Relaxed structures: WSnO4

In WSnO4, every Sn atom was replaced by Si, Zr or Pb. Each began in the structure of WSnO4, and the atoms and the lattice relaxed within its symmetry.

WSnO4 (Pnna), relaxed in r2SCAN (VASP):
{"group": "Pnna", "cell": {"a": 5.618, "b": 11.7, "c": 5.003}, "sites": [["O", "8e", 0.0936, 0.6044, 0.9005], ["O", "8e", 0.1338, 0.2028, 0.9998], ["Sn", "4c", 0.25, 0, 0.2847], ["W", "4d", 0.1576, 0.75, 0.75]]}

WSnO4 (Pnna), relaxed in LDA (SIESTA):
{"group": "Pnna", "cell": {"a": 5.51, "b": 11.601, "c": 4.913}, "sites": [["O", "8e", 0.0938, 0.6042, 0.9041], ["O", "8e", 0.1325, 0.1998, 0.0032], ["Sn", "4c", 0.25, 0, 0.2643], ["W", "4d", 0.1495, 0.75, 0.75]]}

WSiO4 (Pnna), unstable to distortion according to a learned potential, relaxed in LDA (SIESTA):
{"group": "Pnna", "cell": {"a": 5.297, "b": 11.31, "c": 4.898}, "sites": [["O", "8e", 0.0699, 0.591, 0.9133], ["O", "8e", 0.1588, 0.2012, 0.003], ["Si", "4c", 0.25, 0, 0.3699], ["W", "4d", 0.0946, 0.75, 0.75]]}

WZrO4 (P4/mmm), relaxed in PBEsol (VASP):
{"group": "P4/mmm", "cell": {"a": 3.552, "c": 4.891}, "sites": [["O", "4i", 0, 0.5, 0.2623], ["W", "1b", 0, 0, 0.5], ["Zr", "1c", 0.5, 0.5, 0]]}

WZrO4 (P4/mmm), relaxed in LDA (SIESTA):
{"group": "P4/mmm", "cell": {"a": 3.528, "c": 4.866}, "sites": [["O", "4i", 0, 0.5, 0.2627], ["W", "1b", 0, 0, 0.5], ["Zr", "1c", 0.5, 0.5, 0]]}

WPbO4 (Pnna), relaxed in r2SCAN (VASP):
{"group": "Pnna", "cell": {"a": 5.693, "b": 11.675, "c": 5.085}, "sites": [["O", "8e", 0.1026, 0.6072, 0.8924], ["O", "8e", 0.1168, 0.2003, 0.9947], ["Pb", "4c", 0.25, 0, 0.2615], ["W", "4d", 0.1784, 0.75, 0.75]]}

WPbO4 (Pnna), relaxed in LDA (SIESTA):
{"group": "Pnna", "cell": {"a": 5.557, "b": 11.555, "c": 5.019}, "sites": [["O", "8e", 0.1071, 0.1994, 0.9977], ["O", "8e", 0.1085, 0.6056, 0.893], ["Pb", "4c", 0.25, 0, 0.2453], ["W", "4d", 0.1777, 0.75, 0.75]]}

WPbO4 (Pnna), held on the lattice of WSnO4, relaxed in PBEsol (VASP):
{"group": "Pnna", "cell": {"a": 5.58, "b": 11.745, "c": 4.981}, "sites": [["O", "8e", 0.1045, 0.6063, 0.8969], ["O", "8e", 0.117, 0.2002, 0.9994], ["Pb", "4c", 0.25, 0, 0.2519], ["W", "4d", 0.1666, 0.75, 0.75]]}

WPbO4 (Pnna), held on the lattice of WSnO4, relaxed in LDA (SIESTA):
{"group": "Pnna", "cell": {"a": 5.509, "b": 11.601, "c": 4.914}, "sites": [["O", "8e", 0.1065, 0.6063, 0.8993], ["O", "8e", 0.1091, 0.1976, 0.9989], ["Pb", "4c", 0.25, 0, 0.2376], ["W", "4d", 0.1712, 0.75, 0.75]]}
